Computed properties of Ba2CaHf2ZrO9 (Amm2)

This crystal was built from Ba2CaTi3O9 (Amm2; itself made from BaTiO3 by substitution) by replacing Ti by Hf, then replacing 33.3% of the Hf by Zr in an ordered pattern.

Method
PBE: plane-wave DFT (VASP), gave the structure
HSE06@PBE: hybrid DFT (GPAW), at the PBE geometry
SevenNet-l3i5: machine-learned potential, relaxed for itself
r2SCAN: meta-GGA DFT (VASP), at the PBE geometry

Computing times, on virtual CPUs of a shared server
Method | k-points | One run
PBE (VASP) | 6×5×5 | not given
r2SCAN (VASP) | 6×5×5 | not given
HSE06@PBE (GPAW) | 3×3×3 | 6.4 min on 6 CPUs
SevenNet-l3i5 | n/a | 1 s on 1 CPU
One run is the wall time to compute the 15-atom cell from scratch, at fixed geometry with those k-points, plus any analysis of its bands, orbitals and charges, which differs between methods.

A machine-learned potential finds that this structure, once disturbed, distorts and gains at least 12 meV per atom.

Structure
The crystal is orthorhombic, Amm2 (No. 38), with a = 4.174 Å, b = 5.911 Å, c = 17.816 Å. Its sites are O 4e (1/2, 0.252, 0.2467), 2a (0, 0, 0.1541), 4e (1/2, 0.246, 0.4135), 2a (0, 0, 0.8296), 4e (1/2, 0.241, 0.0768), 2a (0, 0, 0.4997); Ca 2a (0, 0, 0.0182); Zr 2b (1/2, 0, 0.1660); Hf 2b (1/2, 0, 0.8361), 2b (1/2, 0, 0.4982); Ba 2a (0, 0, 0.6674), 2a (0, 0, 0.3365).

Properties
Property | Method and value
Band gap (eV) | PBE gives 3.44, HSE06@PBE gives 5.27, r2SCAN gives 3.96
Formation energy (eV/atom) | PBE gives −3.311, SevenNet-l3i5 gives −3.286
Volume per atom (Å³) | PBE gives 14.65, SevenNet-l3i5 gives 14.73
Harmonic-mean electron mass (m_e) | PBE gives 0.584

In PBE the gap is indirect; the valence edge is mainly O p; the conduction edge is mainly Zr d and Hf d.

Stability
At 0 K, SevenNet-l3i5 finds it unstable, with imaginary vibration at the zone centre (down to 120i cm⁻¹).